Relaxed structures: Au5Cu3Sn8

One point defect at a time was put into Au5Cu3Sn8: Sn-on-Au antisite (site 2 of 3); B interstitial. The perfect cell has 48 atoms. Its lattice was held, and the atoms relaxed.

A neutral Sn-on-Au antisite (site 2 of 3) in Au5Cu3Sn8 (P-3m1), 48-atom cell, relaxed in r2SCAN:
{"group": "P31m", "cell": {"a": 7.413, "c": 21.427}, "sites": [["Au", "1a", 0, 0, 0.1223], ["Au", "1a", 0, 0, 0.2555], ["Au", "1a", 0, 0, 0.4991], ["Au", "1a", 0, 0, 0.8785], ["Au", "2b", "1/3", "2/3", 0.1226], ["Au", "2b", "1/3", "2/3", 0.2555], ["Au", "2b", "1/3", "2/3", 0.4987], ["Au", "2b", "1/3", "2/3", 0.7441], ["Au", "2b", "1/3", "2/3", 0.8802], ["Cu", "1a", 0, 0, 0.001], ["Cu", "1a", 0, 0, 0.3771], ["Cu", "1a", 0, 0, 0.6217], ["Cu", "2b", "1/3", "2/3", 0.0014], ["Cu", "2b", "1/3", "2/3", 0.3768], ["Cu", "2b", "1/3", "2/3", 0.6206], ["Sn", "1a", 0, 0, 0.745], ["Sn", "3c", 0, 0.3325, 0.5653], ["Sn", "3c", 0, 0.3333, 0.3214], ["Sn", "3c", 0, 0.3334, 0.0568], ["Sn", "3c", 0, 0.3485, 0.8148], ["Sn", "3c", 0, 0.6532, 0.6744], ["Sn", "3c", 0, 0.6668, 0.4322], ["Sn", "3c", 0, 0.6668, 0.1892], ["Sn", "3c", 0, 0.6681, 0.9459]]}

A neutral Sn-on-Au antisite (site 2 of 3) in Au5Cu3Sn8 (P-3m1), 48-atom cell, relaxed in PBEsol:
{"group": "P31m", "cell": {"a": 7.374, "c": 21.255}, "sites": [["Au", "1a", 0, 0, 0.1225], ["Au", "1a", 0, 0, 0.2553], ["Au", "1a", 0, 0, 0.499], ["Au", "1a", 0, 0, 0.8781], ["Au", "2b", "1/3", "2/3", 0.1227], ["Au", "2b", "1/3", "2/3", 0.2553], ["Au", "2b", "1/3", "2/3", 0.4988], ["Au", "2b", "1/3", "2/3", 0.7445], ["Au", "2b", "1/3", "2/3", 0.8801], ["Cu", "1a", 0, 0, 0.001], ["Cu", "1a", 0, 0, 0.377], ["Cu", "1a", 0, 0, 0.6217], ["Cu", "2b", "1/3", "2/3", 0.0013], ["Cu", "2b", "1/3", "2/3", 0.3768], ["Cu", "2b", "1/3", "2/3", 0.6208], ["Sn", "1a", 0, 0, 0.7448], ["Sn", "3c", 0, 0.3322, 0.565], ["Sn", "3c", 0, 0.3333, 0.0571], ["Sn", "3c", 0, 0.3334, 0.3211], ["Sn", "3c", 0, 0.348, 0.8149], ["Sn", "3c", 0, 0.6528, 0.6746], ["Sn", "3c", 0, 0.6667, 0.4324], ["Sn", "3c", 0, 0.6668, 0.1891], ["Sn", "3c", 0, 0.6683, 0.9458]]}

A neutral B interstitial in Au5Cu3Sn8 (P-3m1), 48-atom cell, relaxed in r2SCAN:
49
Lattice="0 7.4125 0 6.4194 3.7063 0 0 0 -21.4271" pbc="T T T"
Cu 2.127 3.699 -21.422
Sn 2.111 1.258 -20.275
Sn 0.005 4.905 -20.275
Sn 4.259 4.93 -20.29
Au 2.174 3.726 -18.756
Au 0.025 7.265 -18.846
Au 4.164 7.507 -18.846
Sn 6.268 6.09 -17.825
Sn 2.234 6.269 -17.295
Sn 4.406 9.919 -17.295
B 2.821 4.1 -16.606
Au 0.155 0.091 -15.92
Au 4.436 7.502 -15.92
Au 1.169 3.146 -15.662
Sn 4.185 4.887 -14.762
Sn 2.274 8.491 -14.32
Sn 6.35 8.843 -14.32
Cu 2.188 3.734 -13.318
Cu 6.336 3.827 -13.298
Cu 4.342 7.28 -13.298
Sn 0.028 2.487 -12.061
Sn 4.269 2.477 -12.085
Sn 2.14 6.164 -12.085
Au 2.122 3.696 -10.675
Au 0.011 7.412 -10.69
Au 4.285 7.422 -10.69
Sn 4.279 4.941 -9.271
Sn 2.133 8.636 -9.244
Sn 6.406 8.648 -9.244
Cu 2.135 3.704 -8.069
Cu 6.4 3.707 -8.066
Cu 4.271 7.395 -8.066
Sn 2.131 6.175 -6.881
Sn 6.414 6.174 -6.875
Sn 4.274 9.877 -6.881
Au 2.143 3.708 -5.466
Au 6.412 3.701 -5.467
Au 4.272 7.409 -5.467
Sn 2.142 1.239 -4.052
Sn 0.004 4.942 -4.052
Sn 4.283 4.944 -4.032
Au 2.154 3.715 -2.608
Au 0.018 7.406 -2.62
Au 4.283 7.432 -2.62
Sn 0.006 2.474 -1.225
Sn 4.289 2.481 -1.208
Sn 2.154 6.18 -1.208
Cu 0.008 0.01 -0.019
Cu 4.292 7.414 -0.019

A neutral B interstitial in Au5Cu3Sn8 (P-3m1), 48-atom cell, relaxed in PBEsol:
49
Lattice="0 7.3744 0 6.3864 3.6872 0 0 0 -21.2552" pbc="T T T"
Cu 2.105 3.674 -21.245
Sn 2.083 1.249 -20.112
Sn 4.224 4.897 -20.111
Sn 6.381 8.554 -20.112
Au 0.017 7.197 -18.683
Au 4.112 7.478 -18.683
Au 2.163 3.707 -18.586
Sn 6.228 6.054 -17.739
Sn 2.212 6.219 -17.128
Sn 4.363 9.868 -17.128
B 2.737 4.038 -16.424
Au 0.151 0.142 -15.808
Au 4.456 7.434 -15.808
Au 1.074 3.078 -15.513
Sn 4.155 4.857 -14.635
Sn 2.308 8.446 -14.226
Sn 6.339 8.837 -14.226
Cu 2.177 3.715 -13.226
Cu 6.322 3.837 -13.202
Cu 4.355 7.244 -13.202
Sn 0.051 2.488 -11.97
Sn 4.259 2.477 -11.99
Sn 2.146 6.137 -11.99
Au 2.13 3.688 -10.593
Au 0.025 7.384 -10.614
Au 4.279 7.391 -10.614
Sn 0.001 4.926 -9.18
Sn 4.27 4.924 -9.202
Sn 2.137 8.6 -9.18
Cu 2.135 3.691 -8.006
Cu 6.381 3.695 -8.006
Cu 4.262 7.366 -8.006
Sn 0.002 2.459 -6.816
Sn 2.128 6.148 -6.822
Sn 4.259 9.831 -6.822
Au 2.136 3.691 -5.419
Au 4.252 7.373 -5.421
Au 6.382 11.058 -5.421
Sn 2.128 1.232 -4.018
Sn 0.002 4.914 -4.018
Sn 4.261 4.918 -3.999
Au 2.139 3.693 -2.588
Au 0.012 7.36 -2.598
Au 4.251 7.392 -2.598
Sn 4.258 2.464 -1.197
Sn 2.134 6.143 -1.197
Sn 6.382 6.143 -1.225
Cu 6.379 3.692 -0.011
Cu 4.258 7.365 -0.011
